Relaxed structures: Zr2HCl

In Zr2HCl, one Zr atom in 16 was replaced by Ti or Hf. All runs used one cell of 32 atoms, in which the atoms and the lattice relaxed.

Zr2HCl (P-4m2), relaxed in PBE (GPAW):
{"group": "P-4m2", "cell": {"a": 3.212, "c": 6.641}, "sites": [["Cl", "1d", 0, 0, 0.5], ["H", "1a", 0, 0, 0], ["Zr", "2g", 0, 0.5, 0.1803]]}

Ti substituting for Zr in Zr2HCl (P-4m2), 1 in 16, relaxed in PBE (GPAW):
{"group": "Fmm2", "cell": {"a": 12.812, "b": 12.83, "c": 13.213}, "sites": [["Cl", "8d", 0.1208, 0, 0.8778], ["Cl", "8d", 0.1261, 0, 0.3757], ["Cl", "16e", 0.1249, 0.2499, 0.3748], ["H", "8d", 0.1186, 0, 0.1218], ["H", "8d", 0.1269, 0, 0.624], ["H", "16e", 0.125, 0.2498, 0.625], ["Ti", "4a", 0, 0, 0.0381], ["Zr", "4a", 0, 0, 0.5358], ["Zr", "8b", 0.25, 0.25, 0.0347], ["Zr", "8c", 0, 0.2481, 0.0347], ["Zr", "8d", 0.246, 0, 0.035], ["Zr", "16e", 0.1235, 0.1242, 0.2142], ["Zr", "16e", 0.1243, 0.1247, 0.7156]]}

Hf substituting for Zr in Zr2HCl (P-4m2), 1 in 16, relaxed in PBE (GPAW):
{"group": "Fmm2", "cell": {"a": 12.85, "b": 12.852, "c": 13.267}, "sites": [["Cl", "8d", 0.1238, 0, 0.8764], ["Cl", "8d", 0.1249, 0, 0.3746], ["Cl", "16e", 0.1249, 0.25, 0.3748], ["H", "8d", 0.1246, 0, 0.6251], ["H", "8d", 0.1263, 0, 0.1243], ["H", "16e", 0.1252, 0.2497, 0.6249], ["Hf", "4a", 0, 0, 0.0383], ["Zr", "4a", 0, 0, 0.5343], ["Zr", "8b", 0.25, 0.25, 0.0345], ["Zr", "8c", 0, 0.2496, 0.535], ["Zr", "8d", 0.2491, 0, 0.5345], ["Zr", "16e", 0.1239, 0.125, 0.2147], ["Zr", "16e", 0.1246, 0.1248, 0.7153]]}
